Crystal record: Ir2GaPb (P-6m2)

Ir2GaPb was derived from Ir2GaSb (P-6m2; itself made from SnCu by substitution) by replacing Sb by Pb.

GPAW relaxed the cell in PBE, with GPAW's PBE PAW data sets, plane waves to 550 eV, Gaussian smearing of 0.1 eV. A copy was also relaxed with the machine-learned potential PET-OMAD-S and PBEsol (VASP).

Computing times, on virtual CPUs of a shared server
Method | k-points | One run
PBE (GPAW) | 11×11×7 | 1.9 min on 2 CPUs
PBEsol (VASP) | 11×11×7 | not given
r2SCAN (VASP) | 11×11×7 | not given
PET-OMAD-S | n/a | under 1 s on 1 CPU
One run is the wall time to compute the 4-atom cell from scratch, at fixed geometry with those k-points, plus any analysis of its bands, orbitals and charges, which differs between methods.

The density of states is a broadened average over interpolated bands, and can be 20% or more from the value at the Fermi level itself. The orbitals' densities at the program's own Fermi level add up to more than the PBE density of states. Two such values in three are over 10% too low, and some by half. The Fermi velocity is from interpolated bands, which at times puts it 10 to 20% too low.

The crystal is hexagonal (P-6m2). Its primitive cell in extended XYZ format, in Å:
4
Lattice="1.9645 3.4026 0 1.9645 -3.4026 0 0 0 -5.7479" pbc="T T T"
Ga 1.965 -1.134 -2.874
Pb 0 0 0
Ir 1.965 1.134 -4.169
Ir 1.965 1.134 -1.579

Property | PBE | PET-OMAD-S | PBEsol
Formation energy (eV/atom) | 0.081 | 0.127 | 0.106
Volume per atom (Å³) | 19.21 | 18.52 | 18.50
Bulk modulus (GPa) | n/a | 151 | n/a
Density of states at E_F (states/eV per atom) | 0.44 | n/a | 0.40
Mean Fermi velocity (10⁵ m/s) | 4.1 | n/a | 4.5

It has no band gap in PBE, and the states at the Fermi level are mainly Ir d.

At 0 K, PET-OMAD-S finds a vibration that is very soft or unstable. In PBE it is unstable against its elements.